Computed properties of Pd3In2As (Cmc21)

The starting structure is a calculated one, made by putting other elements into a structure from the Materials Project or the Crystallography Open Database and relaxing it with the learned potential PET-OMat.

Our DFT code relaxed the cell in PBEsol, with our DFT code's soft PAW datasets, plane waves to 420 eV, Gaussian smearing of 0.1 eV. That geometry also served for the hybrid HSE06 (our DFT code). A copy was also relaxed with the machine-learned potential PET-OMat-S.

Computing times, on virtual CPUs of a shared AMD EPYC server
Method | k-points | One run
PBEsol (our DFT code) | 6×6×6 | 99 s on 1 CPU
r2SCAN (VASP) | 6×6×6 | not given
HSE06 (our DFT code) | 6×6×6 | 2.1 min on 12 CPUs
PET-OMat-S | n/a | under 1 s on 1 CPU
One run is the wall time to compute the 12-atom cell from scratch, at fixed geometry with those k-points, plus any analysis of its bands, orbitals and charges, which differs between methods.

The relaxed crystal lies within 0.1 Å of the higher symmetry Cmcm. In a test of crystals so near a higher symmetry, about one in twenty had stopped over 1 meV per atom short of its minimum. HSE06 tends to make a metal's bands too wide and its moments too large, so a GGA is often nearer to measurement. The density of states is a broadened average over interpolated bands, and can be 20% or more from the value at the Fermi level itself.

data_Pd3In2As
_symmetry_space_group_name_H-M 'Cmc21'
_symmetry_Int_Tables_number 36
_cell_length_a 11.569
_cell_length_b 6.824
_cell_length_c 5.602
_cell_angle_alpha 90
_cell_angle_beta 90
_cell_angle_gamma 90
loop_
_atom_site_label
_atom_site_fract_x
_atom_site_fract_y
_atom_site_fract_z
As1 0 0.2958 0.2586
Pd1 0 0.0015 0.0065
Pd2 0.1326 0.4989 0.0069
In1 0.3144 0.3399 0.256

Property | Method and value
Formation energy (eV/atom) | PBEsol gives −0.458, PET-OMat-S gives −0.449
Volume per atom (Å³) | PBEsol gives 18.43, PET-OMat-S gives 19.43
Bulk modulus (GPa) | PBEsol gives 124
Density of states within 0.4 eV of E_F (states/eV per atom) | PBEsol gives 0.43, HSE06 gives 0.36
Shear modulus (GPa) | PBEsol gives 31
Debye temperature from elasticity (K) | PBEsol gives 233
Highest phonon at Γ (cm⁻¹) | PBEsol gives 258, PET-OMat-S gives 228

It has no band gap in PBEsol. It has none in HSE06 either.

At 0 K, PBEsol finds no imaginary vibration at the zone centre, though PET-OMat-S finds a vibration that is very soft or unstable.